Relaxed structures: Hf5S7Se3

In a sheet of Hf5S7Se3, one S atom in 14 (site 6 of 7) was replaced by As or Br. All runs used one cell of 30 atoms, in which the atoms and the in-plane lattice relaxed.

A sheet of Hf5S7Se3, relaxed in r2SCAN:
30
Lattice="16.0456 -0.0058 0 -0.8489 7.3357 0 0 0 16.2036" pbc="T T F"
Se 10.526 1.216 6.44
Se 10.101 4.883 6.44
Se 13.578 3.426 6.51
Se 13.153 7.094 6.51
S 4.204 0.486 6.726
S 7.109 2.679 6.668
S 3.779 4.153 6.726
S 6.685 6.347 6.668
S 0.883 1.961 6.751
S 0.458 5.629 6.751
Hf 9.24 2.926 8.043
Hf 8.816 6.594 8.043
Hf 0.058 0.007 8.146
Hf 6.319 0.73 8.107
Hf 12.644 1.46 8.068
Hf -0.366 3.675 8.146
Hf 5.894 4.398 8.107
Hf 12.219 5.128 8.068
Hf 2.98 2.202 8.173
Hf 2.556 5.87 8.173
S 11.359 3.169 9.436
S 10.934 6.837 9.436
S 8.457 0.976 9.474
S 8.033 4.643 9.474
S 2.149 0.248 9.585
S 5.097 2.447 9.558
S 1.725 3.916 9.585
S 4.673 6.115 9.558
Se 14.745 1.702 9.704
Se 14.32 5.37 9.704

A sheet of Hf5S7Se3, relaxed in PBEsol:
30
Lattice="15.7945 -0.0095 0 -0.8374 7.2349 0 0 0 16.2036" pbc="T T F"
Se 10.366 1.197 6.428
Se 9.948 4.815 6.428
Se 13.362 3.376 6.496
Se 12.944 6.993 6.496
S 4.134 0.477 6.707
S 0.86 1.934 6.736
S 6.999 2.641 6.652
S 3.715 4.095 6.707
S 0.441 5.551 6.736
S 6.58 6.259 6.652
Hf 9.098 2.884 8.047
Hf 8.679 6.501 8.047
Hf 0.054 0.006 8.145
Hf 6.22 0.719 8.103
Hf 12.447 1.437 8.075
Hf -0.364 3.624 8.145
Hf 5.802 4.336 8.103
Hf 12.029 5.055 8.075
Hf 2.932 2.17 8.169
Hf 2.513 5.788 8.169
S 8.327 0.96 9.488
S 11.184 3.123 9.456
S 7.909 4.577 9.488
S 10.765 6.74 9.456
S 2.115 0.243 9.595
S 5.019 2.412 9.567
S 1.697 3.861 9.595
S 4.601 6.03 9.567
Se 14.512 1.675 9.724
Se 14.093 5.292 9.724

As substituting for S (site 6 of 7) in a sheet of Hf5S7Se3, 1 in 14, spin-polarized, relaxed in r2SCAN:
30
Lattice="16.0458 0.0059 0 -0.8436 7.2973 0 0 0 16.2036" pbc="T T F"
Se 10.548 1.219 6.455
Se 13.562 3.416 6.514
Se 10.111 4.867 6.46
Se 13.139 7.066 6.513
S 7.132 2.683 6.649
S 6.712 6.312 6.649
S 4.206 0.486 6.672
S 0.867 1.95 6.712
S 3.789 4.135 6.673
S 0.448 5.599 6.712
Hf 0.065 0.008 8.124
Hf 6.34 0.733 8.086
Hf 12.645 1.462 8.111
Hf 2.997 2.188 8.119
Hf 9.223 2.902 8.083
Hf -0.349 3.659 8.125
Hf 5.893 4.379 8.085
Hf 12.222 5.108 8.101
Hf 2.574 5.849 8.121
Hf 8.798 6.576 8.083
S 2.154 0.249 9.546
S 5.075 2.442 9.532
S 11.37 3.165 9.468
S 1.735 3.897 9.545
S 8.002 4.621 9.51
S 4.656 6.077 9.532
S 10.949 6.808 9.468
As 8.439 0.975 9.718
Se 14.768 1.707 9.707
Se 14.343 5.356 9.706

As substituting for S (site 6 of 7) in a sheet of Hf5S7Se3, 1 in 14, spin-polarized, relaxed in PBEsol:
30
Lattice="15.7766 0.0035 0 -0.8305 7.1888 0 0 0 16.2036" pbc="T T F"
Se 10.383 1.2 6.439
Se 9.948 4.796 6.445
Se 13.329 3.363 6.504
Se 12.913 6.958 6.503
S 7.016 2.644 6.624
S 6.602 6.216 6.624
S 4.136 0.477 6.651
S 0.842 1.921 6.699
S 3.718 4.072 6.651
S 0.43 5.516 6.7
Hf 0.059 0.005 8.128
Hf 6.233 0.722 8.076
Hf 12.431 1.439 8.124
Hf 2.946 2.154 8.115
Hf 9.071 2.86 8.082
Hf -0.347 3.605 8.127
Hf 5.796 4.314 8.073
Hf 12.01 5.03 8.113
Hf 2.531 5.761 8.118
Hf 8.653 6.476 8.083
S 4.997 2.406 9.54
S 11.176 3.114 9.496
S 7.866 4.55 9.52
S 4.584 5.986 9.541
S 10.761 6.707 9.496
S 2.12 0.245 9.559
S 1.71 3.838 9.559
As 8.298 0.958 9.723
Se 14.52 1.681 9.733
Se 14.099 5.275 9.732

Br substituting for S (site 6 of 7) in a sheet of Hf5S7Se3, 1 in 14, spin-polarized, relaxed in r2SCAN:
30
Lattice="16.0339 0.0092 0 -0.8414 7.3214 0 0 0 16.2036" pbc="T T F"
Se 10.511 1.216 6.44
Se 10.139 4.887 6.365
Se 13.568 3.436 6.502
Se 13.15 7.086 6.501
S 4.16 0.481 6.691
S 0.882 1.954 6.734
S 7.136 2.648 6.697
S 3.778 4.147 6.727
S 0.464 5.612 6.743
S 6.703 6.365 6.69
Hf 6.184 0.718 8.03
Hf 9.302 3.024 7.975
Hf 8.894 6.512 7.981
Hf 0.058 0.013 8.141
Hf 12.634 1.465 8.055
Hf -0.381 3.658 8.132
Hf 5.902 4.396 8.108
Hf 12.268 5.139 8.095
Hf 2.948 2.222 8.187
Hf 2.527 5.837 8.186
S 11.343 3.178 9.439
S 10.923 6.84 9.438
S 8.052 4.649 9.464
S 2.141 0.255 9.592
S 5.092 2.436 9.55
S 1.715 3.916 9.605
S 4.672 6.121 9.55
Br 8.453 0.983 9.727
Se 14.733 1.718 9.704
Se 14.324 5.377 9.726

Br substituting for S (site 6 of 7) in a sheet of Hf5S7Se3, 1 in 14, spin-polarized, relaxed in PBEsol:
30
Lattice="15.7756 0.0066 0 -0.829 7.2155 0 0 0 16.2036" pbc="T T F"
Se 10.352 1.199 6.426
Se 9.989 4.818 6.361
Se 13.346 3.384 6.492
Se 12.932 6.978 6.49
S 4.083 0.472 6.672
S 0.856 1.923 6.719
S 7.026 2.61 6.672
S 3.71 4.084 6.705
S 0.446 5.529 6.728
S 6.6 6.27 6.664
Hf 6.092 0.707 8.021
Hf 9.155 2.974 7.979
Hf 8.752 6.423 7.986
Hf 0.054 0.011 8.143
Hf 12.433 1.444 8.07
Hf -0.379 3.604 8.136
Hf 5.806 4.332 8.098
Hf 12.07 5.064 8.108
Hf 2.899 2.187 8.182
Hf 2.482 5.753 8.181
S 11.158 3.128 9.467
S 7.92 4.581 9.475
S 10.744 6.741 9.466
S 2.105 0.251 9.605
S 5.014 2.4 9.554
S 1.688 3.86 9.618
S 4.603 6.033 9.555
Br 8.313 0.967 9.726
Se 14.496 1.692 9.729
Se 14.092 5.298 9.751
